Relaxed structures: Ru3Al

In Ru3Al, every Al atom was replaced by Ti or Ag. Each began in the structure of Ru3Al, and the atoms and the lattice relaxed within its symmetry.

Ru3Al (Immm), relaxed in PBE (VASP):
{"group": "Immm", "cell": {"a": 2.923, "b": 4.363, "c": 8.632}, "sites": [["Al", "2d", 0, 0.5, 0], ["Ru", "2b", 0, 0.5, 0.5], ["Ru", "4i", 0, 0, 0.2652]]}
